Relaxed structures: Sr

The crystal structure of Sr was changed from fcc to bcc or hcp. The composition was held, and the atoms and the lattice relaxed within each structure's symmetry.

Sr (Fm-3m), relaxed in r2SCAN (VASP):
{"group": "Fm-3m", "cell": {"a": 6.097}, "sites": [["Sr", "4a", 0, 0, 0]]}

Sr (Fm-3m), relaxed in vdW-DF2 (VASP):
{"group": "Fm-3m", "cell": {"a": 6.014}, "sites": [["Sr", "4a", 0, 0, 0]]}

Sr (Fm-3m), relaxed in LDA (VASP):
{"group": "Fm-3m", "cell": {"a": 5.799}, "sites": [["Sr", "4a", 0, 0, 0]]}

Sr (Fm-3m), relaxed in BLYP (SIESTA) (doubtful: the pseudopotential, basis or grid may have caused an error):
{"group": "Fm-3m", "cell": {"a": 5.872}, "sites": [["Sr", "4a", 0, 0, 0]]}

Sr (Im-3m), relaxed in r2SCAN (VASP):
{"group": "Im-3m", "cell": {"a": 4.807}, "sites": [["Sr", "2a", 0, 0, 0]]}

Sr (Im-3m), relaxed in BLYP (SIESTA) (doubtful: the pseudopotential, basis or grid may have caused an error):
{"group": "Im-3m", "cell": {"a": 4.72}, "sites": [["Sr", "2a", 0, 0, 0]]}

Sr (P63/mmc), relaxed in r2SCAN (VASP):
{"group": "P6_3/mmc", "cell": {"a": 4.301, "c": 7.128}, "sites": [["Sr", "2c", "1/3", "2/3", 0.25]]}

Sr (P63/mmc), relaxed in vdW-DF2 (VASP):
{"group": "P6_3/mmc", "cell": {"a": 4.258, "c": 6.976}, "sites": [["Sr", "2c", "1/3", "2/3", 0.25]]}

Sr (P63/mmc), relaxed in LDA (VASP):
{"group": "P6_3/mmc", "cell": {"a": 4.096, "c": 6.716}, "sites": [["Sr", "2c", "1/3", "2/3", 0.25]]}

Sr (P63/mmc), relaxed in BLYP (SIESTA) (doubtful: the pseudopotential, basis or grid may have caused an error):
{"group": "P6_3/mmc", "cell": {"a": 4.167, "c": 6.839}, "sites": [["Sr", "2c", "1/3", "2/3", 0.25]]}
